Relaxed structures: TaNbN

Films of TaNbN with (010) faces were cut to different thicknesses. Each has the bulk's composition, and bare surfaces. Indices refer to the conventional cell of the ordered crystal (P21/m). On the hexagonal axes of the simpler crystal in which Nb and Ta aren't told apart, (010) is of the type {11-20}. The in-plane lattice was held at the bulk's, and all atoms relaxed.

TaNbN (P21/m), relaxed in PBEsol (Quantum ESPRESSO):
{"group": "P2_1/m", "cell": {"a": 4.798, "b": 3.096, "c": 5.376, "beta": 90.13}, "sites": [["N", "2e", 0.0011, 0.75, 0.7395], ["Nb", "2e", 0.2427, 0.75, 0.0831], ["Ta", "2e", 0.2559, 0.25, 0.5848]]}

The (010) surface of TaNbN (P21/m), 4.6 Å film, relaxed in r2SCAN (VASP):
9
Lattice="5.4005 -0.0008 0 -0.0102 4.85 0 0 0 16.0983" pbc="T T F"
Ta 2.366 3.68 6.646
N 3.985 4.839 6.558
Nb 0.312 1.139 6.691
Ta 3.131 1.328 8.049
Nb 4.97 3.565 8.049
N 1.401 4.827 8.049
Nb 0.312 1.139 9.407
Ta 2.366 3.68 9.452
N 3.985 4.839 9.541

The (010) surface of TaNbN (P21/m), 4.6 Å film, relaxed in PBEsol (Quantum ESPRESSO):
9
Lattice="5.3756 -0.0007 0 -0.0101 4.7977 0 0 0 16.0983" pbc="T T F"
N 3.978 4.788 6.556
Nb 0.321 1.121 6.682
Ta 2.343 3.643 6.663
Ta 3.128 1.298 8.049
Nb 4.94 3.526 8.049
N 1.369 4.797 8.049
Nb 0.321 1.121 9.416
Ta 2.343 3.643 9.435
N 3.978 4.788 9.543

The (010) surface of TaNbN (P21/m), 6.2 Å film, relaxed in r2SCAN (VASP):
12
Lattice="5.4005 -0.0008 0 -0.0102 4.85 0 0 0 17.6475" pbc="T T F"
N 3.994 4.838 6.542
Nb 0.316 1.186 6.657
Ta 2.371 3.626 6.65
Ta 3.09 1.282 7.979
Nb 5.015 3.609 7.994
N 1.4 4.825 8.031
N 3.99 0.024 9.617
Nb 0.376 1.24 9.654
Ta 2.301 3.567 9.669
Ta 3.019 1.223 10.997
Nb 5.075 3.664 10.991
N 1.396 0.012 11.105

The (010) surface of TaNbN (P21/m), 6.2 Å film, relaxed in PBEsol (Quantum ESPRESSO):
12
Lattice="5.3756 -0.0007 0 -0.0101 4.7977 0 0 0 17.6475" pbc="T T F"
N 3.972 4.779 6.523
Nb 0.311 1.142 6.658
Ta 2.342 3.598 6.664
Ta 3.097 1.253 7.993
Nb 4.963 3.579 8.005
N 1.376 4.787 8.054
N 3.99 0.01 9.594
Nb 0.403 1.218 9.643
Ta 2.269 3.544 9.654
Ta 3.024 1.199 10.984
Nb 5.055 3.655 10.989
N 1.394 0.018 11.124

The (010) surface of TaNbN (P21/m), 7.7 Å film, relaxed in r2SCAN (VASP):
15
Lattice="5.4005 -0.0008 0 -0.0102 4.85 0 0 0 19.1967" pbc="T T F"
N 3.985 4.841 6.522
Nb 0.295 1.18 6.666
Ta 2.375 3.631 6.655
Ta 3.115 1.294 8.007
Nb 4.994 3.596 7.991
N 1.39 4.84 8.02
N 3.997 0.012 9.598
Nb 0.42 1.17 9.598
Ta 2.274 3.641 9.598
Ta 3.115 1.294 11.19
Nb 4.994 3.596 11.206
N 1.39 4.84 11.177
Nb 0.295 1.18 12.53
Ta 2.375 3.631 12.542
N 3.985 4.841 12.674

The (010) surface of TaNbN (P21/m), 7.7 Å film, relaxed in PBEsol (Quantum ESPRESSO):
15
Lattice="5.3756 -0.0007 0 -0.0101 4.7977 0 0 0 19.1967" pbc="T T F"
N 3.974 4.788 6.514
Nb 0.293 1.154 6.671
Ta 2.363 3.602 6.668
Ta 3.112 1.261 8.023
Nb 4.96 3.573 8.012
N 1.371 4.795 8.026
N 3.988 0.009 9.598
Nb 0.435 1.154 9.598
Ta 2.251 3.607 9.598
Ta 3.112 1.261 11.173
Nb 4.96 3.573 11.184
N 1.371 4.795 11.17
Nb 0.293 1.154 12.525
Ta 2.363 3.602 12.529
N 3.974 4.788 12.683
